NbWGe2 (P-6m2)

This crystal was built from NbWAs2 (P-6m2; itself made from NbN by substitution) by replacing As by Ge.

The geometry is from PBEsol (420 eV cutoff) under symmetry constraints. Values from the machine-learned potential PET-OMAD-S follow a separate relaxation.

Computing times, on virtual CPUs of a shared Intel Xeon (Granite Rapids) server
Method | k-points | One run
PBEsol | 12×12×5 | 29 s on 1 CPU
r2SCAN | 12×12×5 | 20 s on 1 CPU
PET-OMAD-S | n/a | under 1 s on 1 CPU
One run is the wall time to compute the 4-atom cell from scratch, at fixed geometry with those k-points, plus any analysis of its bands, orbitals and charges, which differs between methods.

The cell's proportions changed by 25% as it relaxed. The plasma energy is the unscreened one, from the bands' slopes on the Fermi surface, which was sampled on a fine grid of its own, and not on the k-mesh. It is not the plasmon's energy, which is shifted by transitions between bands. Among metals that have been measured, Drude fits to optical data mostly come within 10% of such values for simple and noble metals. They are up to about 40% lower for transition metals and their compounds, and lower still for strongly correlated ones. The mean over directions is a root mean square. Spin-orbit coupling can matter with W: in tests on metals with 5d elements, it lowered the plasma energy by 5% typically and 17% at most. The resistivity is only the part that phonons cause in a perfect, ordered crystal, by the Boltzmann equation with harmonic phonons and no thermal expansion. In tests, half of 39 compounds measured 1.2 to 2 times PBEsol's, in part from their defects. A third measured more, carbides often several times as much, and a few somewhat less. Spin-orbit coupling is left out, and can matter with W: in tests with Ta, W, Re, Ir and Pt, leaving it out put the resistivity 4 to 36% low. The mean over directions is the inverse of the mean conductivity, and is near a polycrystal's value.

The crystal is hexagonal (P-6m2). Its primitive cell in extended XYZ format, in Å:
4
Lattice="3.0749 0 0 -1.5375 2.663 0 0 0 7.8277" pbc="T T T"
Ge 0 1.775 5.926
Ge 0 1.775 1.902
Nb 1.537 0.888 3.914
W 1.537 0.888 0

Method | Formation energy (eV/atom) | Volume per atom (Å³) | Resistivity from phonons at 300 K (mean over directions), in μΩ cm | Drude plasma energy (mean over directions), in eV
PBEsol | −0.083 | 16.02 | 22.9 | 4.95
PET-OMAD-S | −0.119 | 16.23 | n/a | n/a

It has no band gap in PBEsol, and the states at the Fermi level are mainly Nb d and W d.

At 0 K, PBEsol finds no imaginary vibration in a supercell of 72 atoms.